Crystal record: BaSr2Mg (Fm-3m)

BaSr2Mg was modelled from BaCa2Mg (Fm-3m) by replacing Ca by Sr.

Structure relaxed by r2SCAN in our DFT code. Relaxed separately: the hybrid HSE06 (our DFT code).

Computing times, on virtual CPUs of a shared AMD EPYC server
Method | k-points | One run
r2SCAN (our DFT code) | 7×7×7 | 22 s on 1 CPU
SCAN (VASP) | 7×7×7 | not given
HSE06 (our DFT code) | 6×6×6 | 23 s on 4 CPUs
One run is the wall time to compute the 4-atom cell from scratch, at fixed geometry with those k-points, plus any analysis of its bands, orbitals and charges, which differs between methods.

The plasma energy is the unscreened one, from the bands' slopes on the Fermi surface, which was sampled on a fine grid of its own, and not on the k-mesh. It is not the plasmon's energy, which is shifted by transitions between bands. Among metals that have been measured, Drude fits to optical data mostly come within 10% of such values for simple and noble metals. They are up to about 40% lower for transition metals and their compounds, and lower still for strongly correlated ones. The resistivity is only the part that phonons cause in a perfect, ordered crystal, by the Boltzmann equation with harmonic phonons and no thermal expansion. ABINIT's is scaled to our DFT code's PBEsol plasma energy. In tests, half of 74 compounds measured 1.1 to 2 times r2SCAN's value, or 1.2 to 2.1 times PBEsol's, in part from their defects. A quarter measured more, carbides often several times as much, and a few about a third less than was computed. HSE06 tends to make a metal's bands too wide and its moments too large, so a GGA is often nearer to measurement.

Method | Formation energy (eV/atom) | Volume per atom (Å³) | Resistivity from phonons at 300 K (mean over directions), in μΩ cm | Drude plasma energy (mean over directions), in eV
r2SCAN | 0.033 | 44.83 | 49.2 | 2.25
HSE06 | 0.055 | 46.14 | n/a | n/a

It has no band gap in r2SCAN. It has none in HSE06 either. In ABINIT, PBEsol gives a resistivity from phonons at 300 K (mean over directions) of 76.8 μΩ cm (while in our DFT code it gives 66.9 μΩ cm). LDA+SOC in the program VASP disagrees on the volume per atom, giving 39.68 Å³. PBEsol in our DFT code disagrees on the resistivity from phonons at 300 K (mean over directions), giving 66.9 μΩ cm.

At 0 K, r2SCAN finds no imaginary vibration in a supercell of 32 atoms. In r2SCAN it is unstable against its elements.

The crystal is cubic (Fm-3m). Its primitive cell in extended XYZ format, in Å:
4
Lattice="0 4.4758 4.4758 4.4758 0 4.4758 4.4758 4.4758 0" pbc="T T T"
Mg 4.476 4.476 4.476
Sr 2.238 2.238 2.238
Sr 6.714 6.714 6.714
Ba 0 0 0